Relaxed structures: WMoSi4

The amount of Bi in WMoSi4 was varied, by putting it in place of one Si atom (next to 3 Mo, 5 Si and 2 W) in cells of 24 and 12 atoms. In each cell the atoms and the lattice relaxed.

Bi substituting for Si (next to 3 Mo, 5 Si and 2 W) in WMoSi4 (P21/m), 6.25% Bi, relaxed in r2SCAN (VASP):
24
Lattice="-4.5842 4.5994 0.0023 -4.5842 -4.5994 0.0023 4.5514 0 7.9602" pbc="T T T"
Si -3.906 3.45 0.236
Si -4.082 -1.15 0.28
Mo -7.501 1.084 0.969
Mo -2.917 1.216 0.967
Si -6.34 -1.15 1.674
Bi -1.697 -1.15 1.662
Si -5.107 1.038 2.359
Si -0.523 1.261 2.357
W -4.071 -1.15 3.043
W -3.938 3.45 3.041
Si -2.889 -3.474 3.665
Si -2.889 1.174 3.665
Si -1.731 3.45 4.33
Si -1.735 -1.15 4.459
W -0.596 -3.443 4.977
W -0.596 1.143 4.977
Si -4.067 -1.15 5.63
Si 0.551 -1.15 5.614
Si 1.697 1.146 6.307
Si -2.887 1.154 6.309
Mo -1.762 3.45 6.89
Mo -1.741 -1.15 6.976
Si -0.63 -3.447 7.597
Si -0.63 1.147 7.597

Bi substituting for Si (next to 3 Mo, 5 Si and 2 W) in WMoSi4 (P21/m), 6.25% Bi, relaxed in PBEsol (VASP):
24
Lattice="-4.5848 4.5798 -0.0093 -4.5848 -4.5798 -0.0093 4.5722 0 7.9501" pbc="T T T"
Si -3.911 3.435 0.226
Si -4.08 -1.145 0.27
Mo -7.5 1.079 0.948
Mo -2.916 1.211 0.957
Si -6.334 -1.145 1.651
Bi -1.694 -1.145 1.652
Si -5.105 1.037 2.336
Si -0.52 1.253 2.345
W -4.064 -1.145 3.025
W -3.934 3.435 3.02
Si -2.876 -3.456 3.646
Si -2.876 1.166 3.646
Si -1.725 3.435 4.313
Si -1.725 -1.145 4.439
W -0.583 -3.429 4.962
W -0.583 1.139 4.962
Si -4.05 -1.145 5.607
Si 0.567 -1.145 5.605
Si -2.873 1.149 6.285
Si 1.711 1.141 6.294
Mo -1.744 3.435 6.867
Mo -1.722 -1.145 6.954
Si -0.609 -3.434 7.58
Si -0.609 1.144 7.58

Bi substituting for Si (next to 3 Mo, 5 Si and 2 W) in WMoSi4 (P21/m), 12.5% Bi, relaxed in r2SCAN (VASP):
12
Lattice="4.6551 0 0.0226 0 4.6148 0 0.0098 0 8.1892" pbc="T T T"
Si 0.601 3.461 0.078
Mo 1.606 1.154 0.897
Bi 2.927 3.461 1.729
Si 4.283 1.154 2.559
W 0.607 3.461 3.252
Si 1.771 1.154 3.847
Si 2.911 3.461 4.59
W 4.07 1.154 5.155
Si 0.562 3.461 5.767
Si 1.735 1.154 6.488
Mo 2.891 3.461 7.1
Si 4.024 1.154 7.81

Bi substituting for Si (next to 3 Mo, 5 Si and 2 W) in WMoSi4 (P21/m), 12.5% Bi, relaxed in PBEsol (VASP):
12
Lattice="4.6535 0 0.033 0 4.5977 0 0.0283 0 8.1407" pbc="T T T"
Si 0.602 3.448 0.102
Mo 1.611 1.149 0.909
Bi 2.93 3.448 1.723
Si 4.272 1.149 2.539
W 0.611 3.448 3.22
Si 1.784 1.149 3.811
Si 2.917 3.448 4.565
W 4.081 1.149 5.131
Si 0.578 3.448 5.739
Si 1.75 1.149 6.452
Mo 2.91 3.448 7.068
Si 4.045 1.149 7.784
